Relaxed structures: Zr2ZnN

Films of Zr2ZnN with (11-20) faces were cut to different thicknesses. Each has the bulk's composition, and bare surfaces. Indices refer to the conventional cell of the ordered crystal (R-3m). The in-plane lattice was held at the bulk's, and all atoms relaxed.

The (11-20) surface of Zr2ZnN (R-3m), 4.9 Å film, relaxed in r2SCAN:
12
Lattice="7.1648 -0.0031 0 -1.4971 5.4762 0 0 0 16.2509" pbc="T T F"
Zn -0.749 2.738 6.373
Zr 2.026 1.381 6.564
Zr 3.642 4.092 6.564
N 3.582 -0.002 6.658
Zn 0 0 8.125
Zr 4.629 1.287 8.125
N 2.834 2.737 8.125
Zr 1.038 4.186 8.125
N 3.582 -0.002 9.593
Zr 2.026 1.381 9.687
Zr 3.642 4.092 9.687
Zn -0.749 2.738 9.878

The (11-20) surface of Zr2ZnN (R-3m), 4.9 Å film, relaxed in PBEsol:
12
Lattice="7.1175 0 0 -1.4848 5.4314 0 0 0 16.2509" pbc="T T F"
Zn -0.742 2.716 6.41
Zr 2.007 1.375 6.586
Zr 3.626 4.057 6.586
N 3.559 0 6.652
Zn 0 0 8.125
Zr 4.581 1.281 8.125
N 2.816 2.716 8.125
Zr 1.051 4.151 8.125
N 3.559 0 9.599
Zr 2.007 1.375 9.665
Zr 3.626 4.057 9.665
Zn -0.742 2.716 9.841

The (11-20) surface of Zr2ZnN (R-3m), 6.5 Å film, relaxed in r2SCAN:
16
Lattice="7.1648 -0.0031 0 -1.4971 5.4762 0 0 0 17.8764" pbc="T T F"
Zr 2.051 1.391 6.504
Zr 3.617 4.082 6.504
Zn -0.749 2.738 6.562
N 3.582 -0.002 6.694
Zn 0 0 7.814
N 2.834 2.737 8.071
Zr 4.594 1.26 8.171
Zr 1.074 4.213 8.171
Zr 1.822 1.475 9.705
Zr 3.845 3.998 9.705
N 3.582 -0.002 9.805
Zn -0.749 2.738 10.063
N 2.834 2.737 11.183
Zn 0 0 11.315
Zr 4.365 1.344 11.372
Zr 1.303 4.129 11.372

The (11-20) surface of Zr2ZnN (R-3m), 6.5 Å film, relaxed in PBEsol:
16
Lattice="7.1175 0 0 -1.4848 5.4314 0 0 0 17.8764" pbc="T T F"
Zr 2.032 1.387 6.528
Zr 3.601 4.045 6.528
Zn -0.742 2.716 6.636
N 3.559 0 6.683
Zn 0 0 7.859
N 2.816 2.716 8.074
Zr 4.539 1.246 8.181
Zr 1.094 4.185 8.181
Zr 1.836 1.47 9.695
Zr 3.797 3.962 9.695
N 3.559 0 9.802
Zn -0.742 2.716 10.018
Zn 0 0 11.241
N 2.816 2.716 11.193
Zr 4.343 1.329 11.348
Zr 1.289 4.102 11.348

The (11-20) surface of Zr2ZnN (R-3m), 8.1 Å film, relaxed in r2SCAN:
20
Lattice="7.1648 -0.0031 0 -1.4971 5.4762 0 0 0 19.5018" pbc="T T F"
Zr 2.023 1.383 6.527
Zn -0.749 2.738 6.54
Zr 3.645 4.09 6.527
N 3.582 -0.002 6.651
Zn 0 0 7.935
Zr 4.578 1.263 8.128
N 2.834 2.737 8.07
Zr 1.09 4.21 8.128
N 3.582 -0.002 9.751
Zr 1.868 1.49 9.751
Zn -0.749 2.738 9.751
Zr 3.799 3.983 9.751
Zr 4.578 1.263 11.374
N 2.834 2.737 11.431
Zr 1.09 4.21 11.374
Zn 0 0 11.567
N 3.582 -0.002 12.85
Zr 2.023 1.383 12.975
Zn -0.749 2.738 12.962
Zr 3.645 4.09 12.975

The (11-20) surface of Zr2ZnN (R-3m), 8.1 Å film, relaxed in PBEsol:
20
Lattice="7.1175 0 0 -1.4848 5.4314 0 0 0 19.5018" pbc="T T F"
N 3.559 0 6.65
Zr 2.006 1.38 6.56
Zn -0.742 2.716 6.609
Zr 3.627 4.052 6.56
Zn 0 0 7.989
Zr 4.53 1.25 8.142
N 2.816 2.716 8.086
Zr 1.103 4.181 8.142
N 3.559 0 9.751
Zr 1.868 1.492 9.751
Zn -0.742 2.716 9.751
Zr 3.765 3.94 9.751
Zr 4.53 1.25 11.36
N 2.816 2.716 11.416
Zr 1.103 4.181 11.36
Zn 0 0 11.513
N 3.559 0 12.852
Zr 2.006 1.38 12.941
Zn -0.742 2.716 12.893
Zr 3.627 4.052 12.941

The (11-20) surface of Zr2ZnN (R-3m), 9.8 Å film, relaxed in r2SCAN:
24
Lattice="7.1648 -0.0031 0 -1.4971 5.4762 0 0 0 21.1273" pbc="T T F"
Zr 2.034 1.38 6.516
Zn -0.749 2.738 6.48
Zr 3.634 4.093 6.516
N 3.582 -0.002 6.672
Zn 0 0 7.922
N 2.834 2.737 8.048
Zr 4.606 1.277 8.137
Zr 1.061 4.196 8.137
Zr 1.894 1.501 9.711
Zr 3.774 3.972 9.711
N 3.582 -0.002 9.755
Zn -0.749 2.738 9.943
Zn 0 0 11.184
Zr 4.522 1.234 11.417
N 2.834 2.737 11.372
Zr 1.146 4.239 11.417
Zr 1.81 1.458 12.99
Zr 3.858 4.015 12.99
N 3.582 -0.002 13.08
Zn -0.749 2.738 13.206
N 2.834 2.737 14.456
Zn 0 0 14.647
Zr 4.382 1.355 14.611
Zr 1.285 4.118 14.611

The (11-20) surface of Zr2ZnN (R-3m), 9.8 Å film, relaxed in PBEsol:
24
Lattice="7.1175 0 0 -1.4848 5.4314 0 0 0 21.1273" pbc="T T F"
Zr 2.017 1.377 6.553
Zn -0.742 2.716 6.557
Zr 3.616 4.055 6.553
N 3.559 0 6.679
Zn 0 0 7.972
N 2.816 2.716 8.071
Zr 4.557 1.265 8.158
Zr 1.076 4.166 8.158
Zr 1.889 1.493 9.713
Zr 3.744 3.938 9.713
N 3.559 0 9.762
Zn -0.742 2.716 9.933
Zn 0 0 11.195
Zr 4.486 1.223 11.414
N 2.816 2.716 11.365
Zr 1.146 4.209 11.414
Zr 1.818 1.45 12.969
Zr 3.814 3.981 12.969
N 3.559 0 13.056
Zn -0.742 2.716 13.155
N 2.816 2.716 14.449
Zn 0 0 14.571
Zr 4.359 1.339 14.574
Zr 1.274 4.092 14.574
